Relaxed structures: InGaSb2

In InGaSb2, every Ga atom was replaced by B or Au. Each began in the structure of InGaSb2, and the atoms and the lattice relaxed within its symmetry.

InGaSb2 (P-4m2), relaxed in HSE06 (our DFT code):
{"group": "P-4m2", "cell": {"a": 4.479, "c": 12.736}, "sites": [["Ga", "2g", 0, 0.5, 0.1173], ["In", "2g", 0, 0.5, 0.6326], ["Sb", "1b", 0.5, 0.5, 0], ["Sb", "1c", 0.5, 0.5, 0.5], ["Sb", "2e", 0, 0, 0.234]]}

InBSb2 (P-4m2), relaxed in r2SCAN (our DFT code):
{"group": "P-4m2", "cell": {"a": 4.105, "c": 12.259}, "sites": [["B", "2g", 0, 0.5, 0.0992], ["In", "2g", 0, 0.5, 0.6488], ["Sb", "1b", 0.5, 0.5, 0], ["Sb", "1c", 0.5, 0.5, 0.5], ["Sb", "2e", 0, 0, 0.1995]]}

InBSb2 (P-4m2), relaxed in PBEsol (our DFT code):
{"group": "P-4m2", "cell": {"a": 4.074, "c": 12.191}, "sites": [["B", "2g", 0, 0.5, 0.0984], ["In", "2g", 0, 0.5, 0.6499], ["Sb", "1b", 0.5, 0.5, 0], ["Sb", "1c", 0.5, 0.5, 0.5], ["Sb", "2e", 0, 0, 0.1972]]}

InBSb2 (P-4m2), relaxed in HSE06 (our DFT code):
{"group": "P-4m2", "cell": {"a": 4.086, "c": 12.234}, "sites": [["B", "2g", 0, 0.5, 0.0992], ["In", "2g", 0, 0.5, 0.6489], ["Sb", "1b", 0.5, 0.5, 0], ["Sb", "1c", 0.5, 0.5, 0.5], ["Sb", "2e", 0, 0, 0.1993]]}

InAuSb2 (P-4m2), relaxed in r2SCAN (our DFT code):
{"group": "P-4m2", "cell": {"a": 4.719, "c": 11.396}, "sites": [["Au", "2g", 0, 0.5, 0.1129], ["In", "2g", 0, 0.5, 0.6413], ["Sb", "1b", 0.5, 0.5, 0], ["Sb", "1c", 0.5, 0.5, 0.5], ["Sb", "2e", 0, 0, 0.216]]}

InAuSb2 (P-4m2), relaxed in PBEsol (our DFT code):
{"group": "P-4m2", "cell": {"a": 4.698, "c": 11.291}, "sites": [["Au", "2g", 0, 0.5, 0.1122], ["In", "2g", 0, 0.5, 0.6415], ["Sb", "1b", 0.5, 0.5, 0], ["Sb", "1c", 0.5, 0.5, 0.5], ["Sb", "2e", 0, 0, 0.2153]]}

InAuSb2 (P-4m2), relaxed in LDA (VASP):
{"group": "P-4m2", "cell": {"a": 4.653, "c": 11.228}, "sites": [["Au", "2g", 0, 0.5, 0.1126], ["In", "2g", 0, 0.5, 0.6409], ["Sb", "1b", 0.5, 0.5, 0], ["Sb", "1c", 0.5, 0.5, 0.5], ["Sb", "2e", 0, 0, 0.2166]]}

InAuSb2 (P-4m2), relaxed in HSE06 (our DFT code):
{"group": "P-4m2", "cell": {"a": 4.727, "c": 11.318}, "sites": [["Au", "2g", 0, 0.5, 0.1131], ["In", "2g", 0, 0.5, 0.6418], ["Sb", "1b", 0.5, 0.5, 0], ["Sb", "1c", 0.5, 0.5, 0.5], ["Sb", "2e", 0, 0, 0.2148]]}

InAuSb2 (P-4m2), held on the lattice of InGaSb2, relaxed in r2SCAN (our DFT code):
{"group": "P-4m2", "cell": {"a": 4.484, "c": 12.72}, "sites": [["Au", "2g", 0, 0.5, 0.1155], ["In", "2g", 0, 0.5, 0.6352], ["Sb", "1b", 0.5, 0.5, 0], ["Sb", "1c", 0.5, 0.5, 0.5], ["Sb", "2e", 0, 0, 0.2282]]}

InAuSb2 (P-4m2), held on the lattice of InGaSb2, relaxed in PBEsol (our DFT code):
{"group": "P-4m2", "cell": {"a": 4.467, "c": 12.647}, "sites": [["Au", "2g", 0, 0.5, 0.1152], ["In", "2g", 0, 0.5, 0.6355], ["Sb", "1b", 0.5, 0.5, 0], ["Sb", "1c", 0.5, 0.5, 0.5], ["Sb", "2e", 0, 0, 0.2273]]}

InAuSb2 (P-4m2), held on the lattice of InGaSb2, relaxed in HSE06 (our DFT code):
{"group": "P-4m2", "cell": {"a": 4.483, "c": 12.709}, "sites": [["Au", "2g", 0, 0.5, 0.1158], ["In", "2g", 0, 0.5, 0.6349], ["Sb", "1b", 0.5, 0.5, 0], ["Sb", "1c", 0.5, 0.5, 0.5], ["Sb", "2e", 0, 0, 0.2287]]}
